Relaxed structures: TaS2

Biaxial strain was applied to a sheet of TaS2 in its plane. Positive strain is tensile. Only the atoms relaxed in the strained cells.

A sheet of TaS2, -1.5% biaxial strain in its plane, relaxed in PBEsol (VASP):
3
Lattice="3.2476 0 0 -1.6238 2.8125 0 0 0 16.1349" pbc="T T F"
S 0 1.875 6.492
Ta 0 0 8.066
S 0 1.875 9.641

A sheet of TaS2, -0.75% biaxial strain in its plane, relaxed in PBEsol (VASP):
3
Lattice="3.2724 0 0 -1.6362 2.8339 0 0 0 16.1349" pbc="T T F"
S 0 1.889 6.5
Ta 0 0 8.066
S 0 1.889 9.633

A sheet of TaS2, +0.75% biaxial strain in its plane, relaxed in PBEsol (VASP):
3
Lattice="3.3218 0 0 -1.6609 2.8768 0 0 0 16.1349" pbc="T T F"
S 0 1.918 6.516
Ta 0 0 8.066
S 0 1.918 9.617

A sheet of TaS2, +1.5% biaxial strain in its plane, relaxed in PBEsol (VASP):
3
Lattice="3.3465 0 0 -1.6733 2.8982 0 0 0 16.1349" pbc="T T F"
S 0 1.932 6.524
Ta 0 0 8.066
S 0 1.932 9.609
